Relaxed structures: TiPt7Si8

One point defect at a time was put into TiPt7Si8: Si vacancy (site 2 of 8); Ti-on-Pt antisite (site 3 of 7). The perfect cell has 32 atoms. Its lattice was held, and the atoms relaxed.

TiPt7Si8 (Pm), relaxed in r2SCAN (VASP):
{"group": "Pm", "cell": {"a": 8.243, "b": 3.584, "c": 8.248, "beta": 95.39}, "sites": [["Pt", "1a", 0.0904, 0, 0.9006], ["Pt", "1a", 0.3997, 0, 0.1043], ["Pt", "1a", 0.6032, 0, 0.4047], ["Pt", "1a", 0.9144, 0, 0.5861], ["Pt", "1b", 0.1011, 0.5, 0.3946], ["Pt", "1b", 0.3974, 0.5, 0.6032], ["Pt", "1b", 0.8953, 0.5, 0.0975], ["Si", "1a", 0.1211, 0, 0.1963], ["Si", "1a", 0.2035, 0, 0.6226], ["Si", "1a", 0.6311, 0, 0.6991], ["Si", "1a", 0.701, 0, 0.1251], ["Si", "1b", 0.2915, 0.5, 0.8835], ["Si", "1b", 0.3819, 0.5, 0.3032], ["Si", "1b", 0.8042, 0.5, 0.3794], ["Si", "1b", 0.8678, 0.5, 0.79], ["Ti", "1b", 0.5963, 0.5, 0.9097]]}

TiPt7Si8 (Pm), relaxed in PBEsol (VASP):
{"group": "Pm", "cell": {"a": 8.186, "b": 3.572, "c": 8.203, "beta": 95.32}, "sites": [["Pt", "1a", 0.1005, 0, 0.9115], ["Pt", "1a", 0.4156, 0, 0.0874], ["Pt", "1a", 0.5957, 0, 0.3998], ["Pt", "1a", 0.8989, 0, 0.6009], ["Pt", "1b", 0.3973, 0.5, 0.5993], ["Pt", "1b", 0.6019, 0.5, 0.8978], ["Pt", "1b", 0.9011, 0.5, 0.1001], ["Si", "1a", 0.2985, 0, 0.3713], ["Si", "1a", 0.3782, 0, 0.796], ["Si", "1a", 0.8027, 0, 0.8791], ["Si", "1a", 0.8771, 0, 0.2969], ["Si", "1b", 0.1172, 0.5, 0.7086], ["Si", "1b", 0.2099, 0.5, 0.1329], ["Si", "1b", 0.62, 0.5, 0.1971], ["Si", "1b", 0.6985, 0.5, 0.6176], ["Ti", "1b", 0.0869, 0.5, 0.4037]]}

A neutral Si vacancy (site 2 of 8) in TiPt7Si8 (Pm), 32-atom cell, relaxed in r2SCAN (VASP):
31
Lattice="0 -7.1673 0 8.2466 0 -0.1678 -0.6073 3.5837 8.2205" pbc="T T T"
Pt 3.354 -3.607 0.631
Pt 3.354 0.023 0.631
Pt 7.358 -5.375 0.784
Pt 7.392 -1.792 0.783
Si 1.638 -5.375 1.03
Si 1.671 -1.792 1.03
Si 4.965 -1.792 1.503
Si 4.983 -5.375 1.567
Si 6.95 -3.574 2.337
Si 6.95 -0.01 2.337
Si 2.279 -3.609 2.972
Si 2.279 0.025 2.972
Pt 4.67 -3.553 3.201
Pt 4.67 -0.031 3.201
Ti 0.478 -5.375 3.287
Ti 0.547 -1.792 3.299
Pt 7.12 -3.547 4.751
Pt 7.12 -0.037 4.751
Pt 2.915 -1.792 4.921
Si 5.403 -1.792 4.946
Pt 2.764 1.792 4.86
Si 0.558 -1.792 5.828
Si 0.474 1.792 5.823
Si 2.712 -3.629 6.479
Si 2.712 0.045 6.479
Si 6.057 -3.642 6.97
Si 6.057 0.058 6.97
Pt 4.502 -1.792 7.295
Pt 4.467 1.792 7.305
Pt 0.222 -3.58 7.471
Pt 0.222 -0.003 7.471

A neutral Si vacancy (site 2 of 8) in TiPt7Si8 (Pm), 32-atom cell, relaxed in PBEsol (VASP):
31
Lattice="0 -7.1432 0 8.1841 0 -0.1625 -0.5982 3.5716 8.1814" pbc="T T T"
Pt 3.343 -3.595 0.644
Pt 3.343 0.023 0.644
Pt 7.298 -5.357 0.736
Pt 7.335 -1.786 0.743
Si 1.626 -5.357 1.034
Si 1.661 -1.786 1.038
Si 4.924 -1.786 1.521
Si 4.94 -5.357 1.567
Si 6.915 -3.565 2.309
Si 6.915 -0.006 2.309
Si 2.245 -3.592 2.976
Si 2.245 0.02 2.976
Pt 4.641 -3.554 3.212
Pt 4.641 -0.018 3.212
Ti 0.451 -5.357 3.273
Ti 0.508 -1.786 3.288
Pt 7.077 -3.564 4.734
Pt 7.077 -0.008 4.734
Pt 2.779 1.786 4.815
Pt 2.895 -1.786 4.873
Si 5.381 -1.786 4.919
Si 0.55 -1.786 5.8
Si 0.497 1.786 5.798
Si 2.693 -3.615 6.445
Si 2.693 0.043 6.445
Si 6.011 -3.632 6.949
Si 6.011 0.061 6.949
Pt 4.444 -1.786 7.252
Pt 4.41 1.786 7.273
Pt 0.238 -3.567 7.448
Pt 0.238 -0.004 7.448

A neutral Ti-on-Pt antisite (site 3 of 7) in TiPt7Si8 (Pm), 32-atom cell, relaxed in r2SCAN (VASP):
32
Lattice="0 -7.1673 0 8.2466 0 -0.1678 -0.6073 3.5837 8.2205" pbc="T T T"
Ti 7.475 -5.375 0.567
Pt 3.39 -3.616 0.648
Pt 3.39 0.033 0.648
Pt 7.348 -1.792 0.801
Si 1.678 -1.792 1.035
Si 1.714 -5.375 1.069
Si 5.122 -5.375 1.513
Si 4.964 -1.792 1.544
Si 6.95 -3.674 2.318
Si 6.95 0.09 2.318
Si 2.256 -3.607 2.973
Si 2.256 0.023 2.973
Ti 0.478 -5.375 3.243
Pt 4.62 -3.569 3.249
Pt 4.62 -0.014 3.249
Ti 0.499 -1.792 3.311
Pt 7.056 -3.572 4.759
Pt 7.056 -0.011 4.759
Pt 2.823 -1.792 4.924
Si 5.338 -1.792 4.938
Pt 2.923 1.792 4.887
Si 5.384 1.792 4.974
Si 0.568 1.792 5.746
Si 0.491 -1.792 5.866
Si 2.62 -3.599 6.498
Si 2.62 0.015 6.498
Si 6.078 -3.644 7.038
Si 6.078 0.06 7.038
Pt 4.497 -1.792 7.252
Pt 4.436 1.792 7.307
Pt 0.274 -3.648 7.451
Pt 0.274 0.065 7.451

A neutral Ti-on-Pt antisite (site 3 of 7) in TiPt7Si8 (Pm), 32-atom cell, relaxed in PBEsol (VASP):
32
Lattice="0 -7.1432 0 8.1841 0 -0.1625 -0.5982 3.5716 8.1814" pbc="T T T"
Ti 7.421 -5.357 0.551
Pt 3.378 -3.605 0.655
Pt 3.378 0.034 0.655
Pt 7.292 -1.786 0.769
Si 1.667 -1.786 1.042
Si 1.702 -5.357 1.061
Si 5.076 -5.357 1.512
Si 4.923 -1.786 1.551
Si 6.908 -3.661 2.295
Si 6.908 0.089 2.295
Si 2.223 -3.59 2.976
Si 2.223 0.019 2.976
Ti 0.462 -5.357 3.223
Pt 4.588 -3.56 3.253
Ti 0.471 -1.786 3.3
Pt 4.588 -0.012 3.253
Pt 7.026 -3.562 4.739
Pt 7.026 -0.01 4.739
Pt 2.905 1.786 4.841
Pt 2.807 -1.786 4.876
Si 5.317 -1.786 4.917
Si 5.358 1.786 4.948
Si 0.561 1.786 5.715
Si 0.49 -1.786 5.844
Si 2.614 -3.586 6.462
Si 2.614 0.014 6.462
Si 6.03 -3.632 7.016
Si 6.03 0.061 7.016
Pt 4.441 -1.786 7.215
Pt 4.381 1.786 7.271
Pt 0.284 -3.641 7.436
Pt 0.284 0.069 7.436
